Relaxed structures: GaSiO3

Films of GaSiO3 with (11-20) faces were cut to different thicknesses. Each has the bulk's composition, and bare surfaces. Indices refer to the conventional cell of the ordered crystal (P-31m). The in-plane lattice was held at the bulk's, and all atoms relaxed.

The (11-20) surface of GaSiO3 (P-31m), 4.7 Å film, relaxed in HSE06 (VASP):
20
Lattice="6.1054 0 0 0 8.0595 0 0 0 17.0474" pbc="T T F"
O 1.065 2.441 6.4
O 1.065 5.618 6.4
Ga 1.84 4.03 6.767
O 5.526 0 7.154
O 1.696 0 7.363
Si 0.444 1.324 7.42
Si 0.444 6.736 7.42
Ga 4.032 4.03 7.826
O 5.196 2.468 7.984
O 5.196 5.592 7.984
O 0.909 1.562 9.064
O 0.909 6.498 9.064
Ga 2.073 0 9.221
Si 5.661 2.706 9.627
Si 5.661 5.353 9.627
O 4.41 4.03 9.685
O 0.58 4.03 9.894
Ga 4.265 0 10.28
O 5.04 1.589 10.647
O 5.04 6.471 10.647

The (11-20) surface of GaSiO3 (P-31m), 4.7 Å film, relaxed in PBEsol (VASP):
20
Lattice="6.0695 0 0 0 8.0998 0 0 0 17.0474" pbc="T T F"
O 1.043 2.456 6.376
O 1.043 5.644 6.376
Ga 1.783 4.05 6.817
O 5.45 0 7.172
O 1.685 0 7.323
Si 0.427 1.331 7.412
Si 0.427 6.769 7.412
Ga 3.966 4.05 7.867
O 5.141 2.477 7.991
O 5.141 5.623 7.991
O 0.929 1.573 9.056
O 0.929 6.527 9.056
Ga 2.103 0 9.18
Si 5.642 2.719 9.636
Si 5.642 5.381 9.636
O 4.385 4.05 9.724
O 0.619 4.05 9.875
Ga 4.287 0 10.23
O 5.026 1.594 10.671
O 5.026 6.506 10.671

The (11-20) surface of GaSiO3 (P-31m), 4.7 Å film, relaxed in r2SCAN (VASP):
20
Lattice="6.0893 0 0 0 8.076 0 0 0 17.0474" pbc="T T F"
O 1.043 2.448 6.389
O 1.043 5.628 6.389
Ga 1.814 4.038 6.802
O 5.487 0 7.173
O 1.685 0 7.334
Si 0.432 1.327 7.415
Si 0.432 6.749 7.415
Ga 3.996 4.038 7.854
O 5.167 2.471 7.994
O 5.167 5.605 7.994
O 0.923 1.567 9.053
O 0.923 6.508 9.053
Ga 2.093 0 9.193
Si 5.657 2.711 9.633
Si 5.657 5.365 9.633
O 4.404 4.038 9.714
O 0.602 4.038 9.874
Ga 4.276 0 10.245
O 5.047 1.59 10.659
O 5.047 6.486 10.659

The (11-20) surface of GaSiO3 (P-31m), 7.0 Å film, relaxed in HSE06 (VASP):
30
Lattice="6.1054 0 0 0 8.0595 0 0 0 19.3856" pbc="T T F"
O 0.929 2.519 6.493
O 0.929 5.54 6.493
O 1.067 0 6.714
Ga 1.658 4.03 7.189
Si 0.322 1.315 7.407
Si 0.322 6.745 7.407
Ga 4.12 4.03 7.732
O 5.208 0 7.823
O 5.19 2.531 8.178
O 5.19 5.528 8.178
O 1.036 1.45 8.949
O 1.036 6.609 8.949
O 1.016 4.03 9.115
Ga 4.236 0 9.466
Si 0 2.685 9.693
Si 0 5.375 9.693
Ga 1.87 0 9.919
O 5.089 4.03 10.271
O 5.069 1.45 10.436
O 5.069 6.609 10.436
O 0.915 2.531 11.208
O 0.915 5.528 11.208
O 0.897 0 11.563
Ga 1.985 4.03 11.654
Si 5.784 1.315 11.979
Si 5.784 6.745 11.979
Ga 4.448 4.03 12.197
O 5.038 0 12.671
O 5.176 2.519 12.892
O 5.176 5.54 12.892

The (11-20) surface of GaSiO3 (P-31m), 7.0 Å film, relaxed in PBEsol (VASP):
30
Lattice="6.0695 0 0 0 8.0998 0 0 0 19.3856" pbc="T T F"
O 0.969 2.532 6.474
O 0.969 5.568 6.474
O 1.096 0 6.691
Ga 1.658 4.05 7.202
Si 0.343 1.323 7.392
Si 0.343 6.777 7.392
O 5.181 0 7.803
Ga 4.086 4.05 7.764
O 5.169 2.538 8.163
O 5.169 5.562 8.163
O 1.055 1.459 8.952
O 1.055 6.641 8.952
O 1.04 4.05 9.141
Ga 4.205 0 9.449
Si 0 2.69 9.693
Si 0 5.41 9.693
Ga 1.864 0 9.937
O 5.029 4.05 10.245
O 5.015 1.459 10.434
O 5.015 6.641 10.434
O 0.901 2.538 11.223
O 0.901 5.562 11.223
O 0.888 0 11.582
Ga 1.984 4.05 11.621
Si 5.726 1.323 11.993
Si 5.726 6.777 11.993
Ga 4.411 4.05 12.184
O 4.974 0 12.695
O 5.101 2.532 12.912
O 5.101 5.568 12.912

The (11-20) surface of GaSiO3 (P-31m), 7.0 Å film, relaxed in r2SCAN (VASP):
30
Lattice="6.0893 0 0 0 8.076 0 0 0 19.3856" pbc="T T F"
O 0.92 2.527 6.48
O 0.92 5.549 6.48
O 1.075 0 6.705
Ga 1.653 4.038 7.192
Si 0.324 1.317 7.396
Si 0.324 6.759 7.396
Ga 4.098 4.038 7.732
O 5.19 0 7.811
O 5.167 2.534 8.18
O 5.167 5.542 8.18
O 1.037 1.453 8.943
O 1.037 6.623 8.943
O 1.017 4.038 9.112
Ga 4.219 0 9.465
Si 0 2.687 9.693
Si 0 5.389 9.693
Ga 1.87 0 9.921
O 5.073 4.038 10.274
O 5.052 1.453 10.443
O 5.052 6.623 10.443
O 0.922 2.534 11.205
O 0.922 5.542 11.205
O 0.899 0 11.574
Ga 1.991 4.038 11.654
Si 5.766 1.317 11.99
Si 5.766 6.759 11.99
Ga 4.436 4.038 12.193
O 5.014 0 12.68
O 5.169 2.527 12.906
O 5.169 5.549 12.906
